Computed properties of Rb2TlTaSe4 (I-42m)

The starting structure is a calculated one from the Open Quantum Materials Database.

Our DFT code relaxed the cell in r2SCAN, with our DFT code's soft PAW datasets, plane waves to 500 eV, Gaussian smearing of 0.02 eV. That geometry also served for the hybrid HSE06 (VASP). A copy was also relaxed with PBEsol (our DFT code) and the machine-learned potential MACE-MPA-0.

Computing times, on virtual CPUs of a shared AMD EPYC server
Method | k-points | One run
r2SCAN (our DFT code) | 5×5×5 | 62 s on 1 CPU
PBEsol (our DFT code) | 5×5×5 | 33 s on 1 CPU
r2SCAN+D3(BJ)-ATM (our DFT code) | 5×5×5 | 33 s on 1 CPU
TM (VASP) | 5×5×5 | not given
HSE06 (VASP) | 3×3×3 | not given
DD-r2SCANH (VASP) | 3×3×3 | not given
MACE-MPA-0 | n/a | under 1 s on 1 CPU
One run is the wall time to compute the 8-atom cell from scratch, at fixed geometry with those k-points, plus any analysis of its bands, orbitals and charges, which differs between methods. One run of DD-r2SCANH (VASP) leaves out the run for its permittivity.

Spin-orbit coupling is left out of the properties listed below, though the crystal holds Tl.

The crystal is tetragonal (I-42m). Its primitive cell in fractional coordinates:
a, b, c = 7.112, 7.112, 7.112 Å; α, β, γ = 108.25°, 108.25°, 111.95°
Se 0.4808 0.1548 0
Se 0.8452 0.8452 0.3261
Se 0.1548 0.4808 0
Se 0.5192 0.5192 0.6739
Rb 0 0.5 0.5
Rb 0.5 0 0.5
Ta 0.5 0.5 0
Tl 0 0 0

Property | r2SCAN | HSE06 | PBEsol | MACE-MPA-0
Band gap (eV) | 2.55 | 3.03 | 2.07 | n/a
Formation energy (eV/atom) | −1.131 | n/a | −0.897 | −0.959
Volume per atom (Å³) | 34.57 | n/a | 32.97 | 35.18
Mean static permittivity | 11.1 | n/a | 11.5 | n/a
Harmonic-mean electron mass (m_e) | 1.046 | n/a | 0.994 | n/a
Mean electronic permittivity | 4.62 | n/a | 5.29 | n/a
Highest TO phonon at Γ (cm⁻¹) | 272 | n/a | 271 | 260

In r2SCAN the valence edge is mainly Se p; the conduction edge is mainly Ta d.

At 0 K, r2SCAN finds no imaginary vibration at the zone centre, though PBEsol finds almost no stiffness against one strain.